Relaxed structures: TaNbN2

In TaNbN2, one Nb atom in 8 was replaced by Zr or Pb. All runs used one cell of 32 atoms, in which the atoms and the lattice relaxed.

Zr substituting for Nb in TaNbN2 (Pmma), 1 in 8, relaxed in PBE (VASP):
{"group": "Fmm2", "cell": {"a": 11.179, "b": 11.952, "c": 10.353}, "sites": [["N", "8d", 0.1251, 0, 0.1243], ["N", "8d", 0.1269, 0, 0.6281], ["N", "16e", 0.1252, 0.1246, 0.8753], ["N", "16e", 0.1253, 0.2499, 0.6249], ["N", "16e", 0.127, 0.1275, 0.3735], ["Nb", "4a", 0, 0, 0.9576], ["Nb", "8b", 0.25, 0.25, 0.292], ["Nb", "8c", 0, 0.2487, 0.9582], ["Nb", "8d", 0.2496, 0, 0.2924], ["Ta", "8c", 0, 0.1251, 0.208], ["Ta", "8c", 0, 0.1256, 0.7105], ["Ta", "16e", 0.2499, 0.1249, 0.5407], ["Zr", "4a", 0, 0, 0.4578]]}

Pb substituting for Nb in TaNbN2 (Pmma), 1 in 8, relaxed in PBE (VASP):
{"group": "Fmm2", "cell": {"a": 11.298, "b": 12.021, "c": 10.41}, "sites": [["N", "8d", 0.1236, 0, 0.1251], ["N", "8d", 0.1367, 0, 0.6424], ["N", "16e", 0.1242, 0.2489, 0.6226], ["N", "16e", 0.1246, 0.1238, 0.8759], ["N", "16e", 0.1337, 0.1378, 0.3679], ["Nb", "4a", 0, 0, 0.9581], ["Nb", "8b", 0.25, 0.25, 0.2876], ["Nb", "8c", 0, 0.248, 0.9576], ["Nb", "8d", 0.2449, 0, 0.2942], ["Pb", "4a", 0, 0, 0.4598], ["Ta", "8c", 0, 0.1245, 0.7108], ["Ta", "8c", 0, 0.1255, 0.2093], ["Ta", "16e", 0.2496, 0.1251, 0.0406]]}
